HgSiAsH (P3m1)

This crystal was derived from HgSiPH (Cm) by replacing P by As.

Method
VASP relaxed the cell in r2SCAN+rVV10, with PBE PAW potentials (H, Si, As, Hg), a 520 eV cutoff, Gaussian smearing of 0.02 eV. That geometry also served for MS2 (GPAW). A copy was also relaxed with rev-vdW-DF2 (Quantum ESPRESSO).

Computing times, on virtual CPUs of a shared Intel Xeon server
Method | k-points | One run
r2SCAN+rVV10 (VASP) | 9×9×4 | not given
rev-vdW-DF2 (Quantum ESPRESSO) | 9×9×4 | 3 min on 2 CPUs
MS2 (GPAW) | 9×9×4 | not given
MN15-L (VASP) | 9×9×4 | not given
HSE06 (VASP) | 5×5×2 | not given
One run is the wall time to compute the 4-atom cell from scratch, at fixed geometry with those k-points, plus any analysis of its bands, orbitals and charges, which differs between methods.

Spin-orbit coupling is left out of the properties listed below, though the crystal holds Hg.

Properties
Property | r2SCAN+rVV10 | rev-vdW-DF2 | MS2
Band gap (eV) | 1.75 | 1.70 | 1.34
Formation energy (eV/atom) | 0.020 | 0.033 | n/a
Volume per atom (Å³) | 22.48 | 23.38 | n/a
Bulk modulus (GPa) | n/a | 19 | n/a
Harmonic-mean electron mass (m_e) | 0.246 | 0.263 | n/a
Harmonic-mean hole mass (m_e) | 0.62 | n/a | n/a

In r2SCAN+rVV10 the gap is indirect; the conduction edge is mainly Hg p. LDA in the program GPAW disagrees on the volume per atom, giving 20.84 Å³.

Stability
At 0 K, r2SCAN+rVV10 finds no imaginary vibration at the zone centre.

Structure
data_HgSiAsH
_symmetry_space_group_name_H-M 'P3m1'
_symmetry_Int_Tables_number 156
_cell_length_a 3.634
_cell_length_b 3.634
_cell_length_c 7.865
_cell_angle_alpha 90
_cell_angle_beta 90
_cell_angle_gamma 120
loop_
_atom_site_label
_atom_site_fract_x
_atom_site_fract_y
_atom_site_fract_z
H1 0.3333 0.6667 0.6958
Si1 0.3333 0.6667 0.5064
As1 0.6667 0.3333 0.3706
Hg1 0 0 0.9775

Si has 3 As at 2.35 and 1 H at 1.49 Å; Hg has 3 H at 3.05 Å.